Crystal record: Al7PBi2Sb4 (R3m)

Al7PBi2Sb4 was built from Ga7PAs2Sb4 (R3m; itself made from GaSb by substitution) by replacing Ga by Al, then replacing As by Bi.

How was it computed?
Structure relaxed by r2SCAN in the program VASP. Also run on that structure: the hybrid r2SCANh (VASP). Relaxed separately: PBEsol (VASP) and the machine-learned potential PET-OMAD-S.

Computing times, on virtual CPUs of a shared Intel Xeon server
Method | k-points | One run
r2SCAN (VASP) | 6×6×6 | 3.1 min on 6 CPUs
PBEsol (VASP) | 6×6×6 | 3.7 min on 2 CPUs
r2SCANh (VASP) | 4×4×4 | 25 min on 16 CPUs
PET-OMAD-S | n/a | under 1 s on 1 CPU
One run is the wall time to compute the 14-atom cell from scratch, at fixed geometry with those k-points, plus any analysis of its bands, orbitals and charges, which differs between methods.

Spin-orbit coupling is left out of the properties listed below, though the crystal holds Bi and Sb. The formation energy's elemental references include orthorhombic P. r2SCANh is a global hybrid on r2SCAN.

Where are the atoms?
data_Al7PBi2Sb4
_symmetry_space_group_name_H-M 'R3m'
_symmetry_Int_Tables_number 160
_cell_length_a 4.337
_cell_length_b 4.337
_cell_length_c 74.412
_cell_angle_alpha 90
_cell_angle_beta 90
_cell_angle_gamma 120
loop_
_atom_site_label
_atom_site_fract_x
_atom_site_fract_y
_atom_site_fract_z
P1 0 0 0.1066
Al1 0 0 0.002
Al2 0 0 0.7168
Al3 0 0 0.4315
Al4 0 0 0.1385
Al5 0 0 0.8534
Al6 0 0 0.5703
Al7 0 0 0.2871
Bi1 0 0 0.5335
Bi2 0 0 0.2503
Sb1 0 0 0.6808
Sb2 0 0 0.3956
Sb3 0 0 0.8176
Sb4 0 0 0.966

What is known of its stability?
At 0 K, PET-OMAD-S finds no imaginary vibration in a supercell of 56 atoms.

What does the calculation predict?
Property | r2SCAN | r2SCANh | PBEsol | PET-OMAD-S
Band gap (eV) | 0.16 | 0.58 | 0.00 | n/a
Formation energy (eV/atom) | −0.198 | n/a | −0.064 | −0.072
Volume per atom (Å³) | 28.86 | n/a | 28.68 | 28.50
Bulk modulus (GPa) | n/a | n/a | n/a | 50

The r2SCAN gap is so narrow that the bands may be crossed or inverted.